Crystal record: MoIrNi4 (F-43m)

This crystal was modelled from MoPtNi4 (F-43m) by replacing Pt by Ir.

How was it computed?
Structure relaxed by r2SCAN in our DFT code. Relaxed separately: the hybrid HSE06 (our DFT code) and PBEsol (our DFT code).

Computing times, on virtual CPUs of a shared AMD EPYC server
Method | k-points | One run
r2SCAN (our DFT code) | 10×10×10 | 67 s on 1 CPU
PBEsol (our DFT code) | 10×10×10 | 51 s on 1 CPU
r2SCAN (our DFT code, second run) | 10×10×10 | 50 s on 1 CPU
HSE06 (our DFT code) | 8×8×8 | 69 s on 8 CPUs
RPA@PBEsol (VASP) | n/a | not given
One run is the wall time to compute the 6-atom cell from scratch, at fixed geometry with those k-points, plus any analysis of its bands, orbitals and charges, which differs between methods. The RPA's time for a cell covers about twenty starts of its program, on the primitive cell and several k-meshes, which count as one run.

r2SCAN tends to overstate a metal's moments. HSE06 tends to make a metal's bands too wide and its moments too large, so a GGA is often nearer to measurement. The density of states is a broadened average over interpolated bands, and can be 20% or more from the value at the Fermi level itself. The spins were started parallel, and another order may lie lower.

Where are the atoms?
data_MoIrNi4
_symmetry_space_group_name_H-M 'F-43m'
_symmetry_Int_Tables_number 216
_cell_length_a 6.55
_cell_length_b 6.55
_cell_length_c 6.55
_cell_angle_alpha 90
_cell_angle_beta 90
_cell_angle_gamma 90
loop_
_atom_site_label
_atom_site_fract_x
_atom_site_fract_y
_atom_site_fract_z
Ni1 0.1246 0.1246 0.6246
Mo1 0 0 0
Ir1 0.25 0.25 0.25

What does the calculation predict?
Formation energy (eV/atom): r2SCAN gives −0.067, PBEsol gives −0.094
Spin moment per atom (μB): r2SCAN gives 0.36, HSE06 gives 0.50, PBEsol gives 0.03
Volume per atom (Å³): r2SCAN gives 11.71, PBEsol gives 11.55
Bulk modulus (GPa): r2SCAN gives 273, PBEsol gives 285
Density of states at E_F (states/eV per atom): r2SCAN gives 0.73, HSE06 gives 0.20, PBEsol gives 1.14
Shear modulus (GPa): r2SCAN gives 141, PBEsol gives 135

It has no band gap in r2SCAN, and the states at the Fermi level are mainly Ni d. It has none in HSE06 either.

What is known of its stability?
At 0 K, PBEsol finds no imaginary vibration at the zone centre. The RPA's numerical error is about 5 meV per atom in a crystal with a clear gap and 15 in one without, or at times three times that, so it doesn't resolve smaller differences. Its formation energies count from magnetic elements whose own energies can be 0.1 to 0.2 eV per atom off. In RPA@PBEsol (VASP), at the r2SCAN geometry and so with some strain energy, this crystal's formation energy from the elements is −0.073 eV/atom.